Relaxed structures: La5Ag3

Films of La5Ag3 with (110) faces were cut to different thicknesses. Each has the bulk's composition, and bare surfaces. The in-plane lattice was held at the bulk's, and all atoms relaxed.

La5Ag3 (P4/mmm), relaxed in PBEsol:
{"group": "P4/mmm", "cell": {"a": 3.761, "c": 15.76}, "sites": [["Ag", "1b", 0, 0, 0.5], ["Ag", "2h", 0.5, 0.5, 0.1231], ["La", "1a", 0, 0, 0], ["La", "2g", 0, 0, 0.2344], ["La", "2h", 0.5, 0.5, 0.3841]]}

La5Ag3 (P4/mmm), relaxed in r2SCAN+D3(BJ):
{"group": "P4/mmm", "cell": {"a": 3.805, "c": 15.945}, "sites": [["Ag", "1b", 0, 0, 0.5], ["Ag", "2h", 0.5, 0.5, 0.1212], ["La", "1a", 0, 0, 0], ["La", "2g", 0, 0, 0.2331], ["La", "2h", 0.5, 0.5, 0.3843]]}

The (110) surface of La5Ag3 (P4/mmm), 5.3 Å film, relaxed in r2SCAN:
16
Lattice="16.2691 0 0 0 5.425 0 0 0 15.6585" pbc="T T F"
La 6.263 0 6.511
La 10.006 0 6.511
La 0 2.713 6.503
La 3.892 2.713 6.509
La 12.377 2.713 6.509
Ag 8.135 2.713 6.684
Ag 2 0 6.791
Ag 14.27 0 6.791
Ag 2 2.713 8.867
Ag 14.27 2.713 8.867
Ag 8.135 0 8.974
La 3.892 0 9.149
La 12.377 0 9.149
La 6.263 2.713 9.148
La 10.006 2.713 9.148
La 0 0 9.156

The (110) surface of La5Ag3 (P4/mmm), 5.3 Å film, relaxed in PBEsol:
16
Lattice="15.76 0 0 0 5.3184 0 0 0 15.6585" pbc="T T F"
La 6.044 0 6.492
La 9.716 0 6.492
La 0 2.659 6.506
La 3.889 2.659 6.494
La 11.871 2.659 6.494
Ag 7.88 2.659 6.722
Ag 2.015 0 6.848
Ag 13.745 0 6.848
Ag 2.015 2.659 8.811
Ag 13.745 2.659 8.811
Ag 7.88 0 8.936
La 0 0 9.153
La 3.889 0 9.164
La 11.871 0 9.164
La 6.044 2.659 9.167
La 9.716 2.659 9.167

The (110) surface of La5Ag3 (P4/mmm), 8.0 Å film, relaxed in r2SCAN:
24
Lattice="16.2691 0 0 0 5.425 0 0 0 18.317" pbc="T T F"
La 0 2.713 6.204
La 6.386 0 6.509
La 9.883 0 6.509
Ag 1.868 0 6.587
Ag 14.401 0 6.587
La 3.486 2.713 6.642
Ag 8.135 2.713 6.6
La 12.783 2.713 6.642
La 0 0 9.159
La 3.858 0 9.159
Ag 8.135 0 9.159
La 12.411 0 9.159
Ag 1.607 2.713 9.159
La 6.153 2.713 9.159
La 10.116 2.713 9.159
Ag 14.662 2.713 9.159
Ag 1.868 0 11.73
Ag 14.401 0 11.73
La 3.486 2.713 11.675
Ag 8.135 2.713 11.717
La 12.783 2.713 11.675
La 6.386 0 11.808
La 9.883 0 11.808
La 0 2.713 12.113

The (110) surface of La5Ag3 (P4/mmm), 8.0 Å film, relaxed in PBEsol:
24
Lattice="15.76 0 0 0 5.3184 0 0 0 18.317" pbc="T T F"
La 0 2.659 6.258
La 6.153 0 6.503
La 9.607 0 6.503
Ag 1.856 0 6.627
Ag 13.904 0 6.627
Ag 7.88 2.659 6.63
La 3.453 2.659 6.66
La 12.307 2.659 6.66
La 0 0 9.159
La 3.782 0 9.159
Ag 7.88 0 9.159
La 11.978 0 9.159
Ag 1.624 2.659 9.159
La 5.969 2.659 9.159
La 9.791 2.659 9.159
Ag 14.136 2.659 9.159
Ag 1.856 0 11.69
Ag 13.904 0 11.69
La 3.453 2.659 11.657
Ag 7.88 2.659 11.687
La 12.307 2.659 11.657
La 6.153 0 11.814
La 9.607 0 11.814
La 0 2.659 12.059

The (110) surface of La5Ag3 (P4/mmm), 10.6 Å film, relaxed in r2SCAN:
32
Lattice="16.2691 0 0 0 5.425 0 0 0 20.9755" pbc="T T F"
La 0 2.713 6.325
La 6.387 0 6.534
La 9.882 0 6.534
La 3.599 2.713 6.538
Ag 8.135 2.713 6.478
La 12.67 2.713 6.538
Ag 1.911 0 6.59
Ag 14.358 0 6.59
La 0 0 9.112
Ag 1.852 2.713 9.081
La 6.212 2.713 9.103
La 10.057 2.713 9.103
Ag 14.417 2.713 9.081
La 3.801 0 9.181
Ag 8.135 0 9.156
La 12.468 0 9.181
La 3.801 2.713 11.795
Ag 8.135 2.713 11.819
La 12.468 2.713 11.795
Ag 1.852 0 11.895
La 6.212 0 11.873
La 10.057 0 11.873
Ag 14.417 0 11.895
La 0 2.713 11.863
La 3.599 0 14.438
La 12.67 0 14.438
Ag 1.911 2.713 14.386
La 6.387 2.713 14.442
La 9.882 2.713 14.442
Ag 14.358 2.713 14.386
Ag 8.135 0 14.498
La 0 0 14.65

The (110) surface of La5Ag3 (P4/mmm), 10.6 Å film, relaxed in PBEsol:
32
Lattice="15.76 0 0 0 5.3184 0 0 0 20.9755" pbc="T T F"
La 0 2.659 6.498
La 3.568 2.659 6.53
Ag 7.88 2.659 6.483
La 12.192 2.659 6.53
La 6.159 0 6.56
La 9.601 0 6.56
Ag 1.895 0 6.705
Ag 13.865 0 6.705
Ag 1.938 2.659 9.105
La 6.029 2.659 9.092
La 9.731 2.659 9.092
Ag 13.822 2.659 9.105
La 0 0 9.225
La 3.766 0 9.192
Ag 7.88 0 9.201
La 11.994 0 9.192
La 0 2.659 11.751
La 3.766 2.659 11.784
Ag 7.88 2.659 11.774
La 11.994 2.659 11.784
Ag 1.938 0 11.871
La 6.029 0 11.884
La 9.731 0 11.884
Ag 13.822 0 11.871
Ag 1.895 2.659 14.271
Ag 13.865 2.659 14.271
La 3.568 0 14.446
La 12.192 0 14.446
La 6.159 2.659 14.415
La 9.601 2.659 14.415
La 0 0 14.477
Ag 7.88 0 14.493

The (110) surface of La5Ag3 (P4/mmm), 13.3 Å film, relaxed in r2SCAN:
40
Lattice="16.2691 0 0 0 5.425 0 0 0 23.634" pbc="T T F"
La 0 2.713 6.336
La 6.374 0 6.485
La 9.895 0 6.485
La 3.562 2.713 6.476
Ag 8.135 2.713 6.545
La 12.707 2.713 6.476
Ag 1.889 0 6.595
Ag 14.381 0 6.595
La 3.849 0 9.114
Ag 8.135 0 9.056
La 12.42 0 9.114
Ag 1.892 2.713 9.052
La 6.157 2.713 9.11
La 10.112 2.713 9.11
Ag 14.378 2.713 9.052
La 0 0 9.178
Ag 1.929 0 11.817
La 6.35 0 11.817
La 9.919 0 11.817
Ag 14.34 0 11.817
La 0 2.713 11.817
La 3.635 2.713 11.817
Ag 8.135 2.713 11.817
La 12.634 2.713 11.817
La 0 0 14.456
La 3.849 0 14.52
La 12.42 0 14.52
La 6.157 2.713 14.524
La 10.112 2.713 14.524
Ag 8.135 0 14.578
Ag 1.892 2.713 14.582
Ag 14.378 2.713 14.582
Ag 1.889 0 17.039
Ag 14.381 0 17.039
La 6.374 0 17.149
La 9.895 0 17.149
Ag 8.135 2.713 17.089
La 3.562 2.713 17.158
La 12.707 2.713 17.158
La 0 2.713 17.298

The (110) surface of La5Ag3 (P4/mmm), 13.3 Å film, relaxed in PBEsol:
40
Lattice="15.76 0 0 0 5.3184 0 0 0 23.634" pbc="T T F"
La 6.153 0 6.516
La 9.607 0 6.516
La 0 2.659 6.502
La 3.516 2.659 6.519
La 12.244 2.659 6.519
Ag 7.88 2.659 6.588
Ag 1.845 0 6.719
Ag 13.915 0 6.719
La 3.794 0 9.139
Ag 7.88 0 9.092
La 11.966 0 9.139
Ag 1.934 2.659 9.106
La 5.976 2.659 9.138
La 9.784 2.659 9.138
Ag 13.826 2.659 9.106
La 0 0 9.32
Ag 2.008 0 11.817
La 6.114 0 11.817
La 9.646 0 11.817
Ag 13.752 0 11.817
La 0 2.659 11.817
La 3.609 2.659 11.817
Ag 7.88 2.659 11.817
La 12.151 2.659 11.817
La 0 0 14.314
La 3.794 0 14.495
Ag 7.88 0 14.542
La 11.966 0 14.495
Ag 1.934 2.659 14.528
La 5.976 2.659 14.496
La 9.784 2.659 14.496
Ag 13.826 2.659 14.528
Ag 1.845 0 16.915
Ag 13.915 0 16.915
Ag 7.88 2.659 17.046
La 6.153 0 17.118
La 9.607 0 17.118
La 0 2.659 17.132
La 3.516 2.659 17.115
La 12.244 2.659 17.115

The (110) surface of La5Ag3 (P4/mmm), 13.3 Å film, relaxed in r2SCAN+D3(BJ):
40
Lattice="15.9417 0 0 0 5.3801 0 0 0 23.634" pbc="T T F"
La 6.232 0 6.447
La 9.71 0 6.447
La 0 2.69 6.351
La 3.522 2.69 6.461
Ag 7.971 2.69 6.523
La 12.42 2.69 6.461
Ag 1.863 0 6.616
Ag 14.079 0 6.616
La 3.814 0 9.111
Ag 7.971 0 9.052
La 12.128 0 9.111
Ag 1.903 2.69 9.071
La 6.032 2.69 9.104
La 9.909 2.69 9.104
Ag 14.039 2.69 9.071
La 0 0 9.223
Ag 1.958 0 11.817
La 6.207 0 11.817
La 9.734 0 11.817
Ag 13.984 0 11.817
La 0 2.69 11.817
La 3.615 2.69 11.817
Ag 7.971 2.69 11.817
La 12.327 2.69 11.817
La 0 0 14.411
La 3.814 0 14.523
La 12.128 0 14.523
La 6.032 2.69 14.53
La 9.909 2.69 14.53
Ag 7.971 0 14.582
Ag 1.903 2.69 14.563
Ag 14.039 2.69 14.563
Ag 1.863 0 17.018
Ag 14.079 0 17.018
Ag 7.971 2.69 17.111
La 6.232 0 17.187
La 9.71 0 17.187
La 3.522 2.69 17.173
La 12.42 2.69 17.173
La 0 2.69 17.283
